Trigonal B2Al3P3Sb2 from first principles

B2Al3P3Sb2 was built from Ga2Al3P3As2 (R3m; itself made from AlP by substitution) by replacing As by Sb, then replacing Ga by B.

Method
Our DFT code relaxed the cell in r2SCAN, with our DFT code's soft PAW datasets, plane waves to 500 eV, Gaussian smearing of 0.1 eV. A copy was also relaxed with PBEsol (our DFT code) and the machine-learned potential PET-OMAD-S.

Computing times, on virtual CPUs of a shared Intel Xeon server
Method | k-points | One run
r2SCAN (our DFT code) | 8×8×8 | 2.7 min on 1 CPU
PBEsol (our DFT code) | 8×8×8 | 2.8 min on 1 CPU
r2SCAN+rVV10+SOC (our DFT code) | 8×8×8 | 5.1 min on 2 CPUs
TASK (VASP) | 8×8×8 | not given
HSE06 (our DFT code) | 8×8×8 | 2.6 min on 12 CPUs
PET-OMAD-S | n/a | 1.6 s on 1 CPU
One run is the wall time to compute the 10-atom cell from scratch, at fixed geometry with those k-points, plus any analysis of its bands, orbitals and charges, which differs between methods.

The formation energy's elemental references include orthorhombic P. The density of states is a broadened average over interpolated bands, and can be 20% or more from the value at the Fermi level itself.

Structure
The crystal is trigonal (R3m). Its primitive cell in POSCAR format:
B2Al3P3Sb2
1.0
1.8994 -3.2899 0
1.8994 3.2899 0
-1.8994 1.0966 15.9279
Al P B Sb
3 3 2 2
Direct
0.2036 0.6018 0.8054
0.5996 0.7998 0.3994
0.7994 0.3997 0.1991
0.6988 0.8494 0.5482
0.8981 0.4491 0.3472
0.0971 0.0486 0.1457
0.0143 0.0072 0.0215
0.3894 0.1947 0.5841
0.315 0.6575 0.9725
0.4847 0.2424 0.7271

Stability
At 0 K, r2SCAN finds no imaginary vibration at the zone centre.

Properties
Property | r2SCAN | PBEsol | PET-OMAD-S
Formation energy (eV/atom) | −0.092 | 0.004 | −0.015
Volume per atom (Å³) | 19.91 | 19.47 | 19.41
Bulk modulus (GPa) | n/a | n/a | 82
Density of states at E_F (states/eV per atom) | 0.12 | 0.15 | n/a
Highest phonon at Γ (cm⁻¹) | 671 | 679 | 675

It has no band gap in r2SCAN. It has none in HSE06 either.